Relaxed structures: Cd3Hg3Se2Te4

In Cd3Hg3Se2Te4, one Cd atom in 9 (next to 3 Se and 1 Te) was replaced by Ga, Ag or In. All runs used one cell of 36 atoms, in which the atoms and the lattice relaxed.

Ga substituting for Cd (next to 3 Se and 1 Te) in Cd3Hg3Se2Te4 (P3m1), 1 in 9, spin-polarized, relaxed in PBEsol:
{"group": "P31m", "cell": {"a": 7.81, "c": 21.947}, "sites": [["Cd", "2b", "1/3", "2/3", 0.8198], ["Cd", "3c", 0, 0.6655, 0.1661], ["Cd", "3c", 0, 0.6696, 0.6668], ["Ga", "1a", 0, 0, 0.8192], ["Hg", "1a", 0, 0, 0.3401], ["Hg", "2b", "1/3", "2/3", 0.3401], ["Hg", "3c", 0, 0.3326, 0.9929], ["Hg", "3c", 0, 0.3337, 0.5132], ["Se", "3c", 0, 0.3356, 0.635], ["Se", "3c", 0, 0.6776, 0.7889], ["Te", "1a", 0, 0, 0.4678], ["Te", "1a", 0, 0, 0.9429], ["Te", "2b", "1/3", "2/3", 0.4675], ["Te", "2b", "1/3", "2/3", 0.9475], ["Te", "3c", 0, 0.3319, 0.1203], ["Te", "3c", 0, 0.6664, 0.2936]]}

Ag substituting for Cd (next to 3 Se and 1 Te) in Cd3Hg3Se2Te4 (P3m1), 1 in 9, relaxed in PBEsol:
{"group": "P31m", "cell": {"a": 7.764, "c": 22.071}, "sites": [["Ag", "1a", 0, 0, 0.8159], ["Cd", "2b", "1/3", "2/3", 0.8167], ["Cd", "3c", 0, 0.6665, 0.6707], ["Cd", "3c", 0, 0.6666, 0.1654], ["Hg", "1a", 0, 0, 0.3404], ["Hg", "2b", "1/3", "2/3", 0.3411], ["Hg", "3c", 0, 0.3267, 0.9916], ["Hg", "3c", 0, 0.3328, 0.5159], ["Se", "3c", 0, 0.3329, 0.6346], ["Se", "3c", 0, 0.6682, 0.7889], ["Te", "1a", 0, 0, 0.4667], ["Te", "1a", 0, 0, 0.9416], ["Te", "2b", "1/3", "2/3", 0.4673], ["Te", "2b", "1/3", "2/3", 0.9471], ["Te", "3c", 0, 0.3331, 0.12], ["Te", "3c", 0, 0.6662, 0.2932]]}

In substituting for Cd (next to 3 Se and 1 Te) in Cd3Hg3Se2Te4 (P3m1), 1 in 9, spin-polarized, relaxed in PBEsol:
{"group": "P31m", "cell": {"a": 7.839, "c": 22.019}, "sites": [["Cd", "2b", "1/3", "2/3", 0.8205], ["Cd", "3c", 0, 0.6662, 0.1671], ["Cd", "3c", 0, 0.6663, 0.6646], ["Hg", "1a", 0, 0, 0.3394], ["Hg", "2b", "1/3", "2/3", 0.34], ["Hg", "3c", 0, 0.3329, 0.5118], ["Hg", "3c", 0, 0.3366, 0.9949], ["In", "1a", 0, 0, 0.8189], ["Se", "3c", 0, 0.333, 0.6334], ["Se", "3c", 0, 0.6607, 0.7863], ["Te", "1a", 0, 0, 0.4668], ["Te", "1a", 0, 0, 0.9496], ["Te", "2b", "1/3", "2/3", 0.4672], ["Te", "2b", "1/3", "2/3", 0.9482], ["Te", "3c", 0, 0.3329, 0.1221], ["Te", "3c", 0, 0.6663, 0.2943]]}
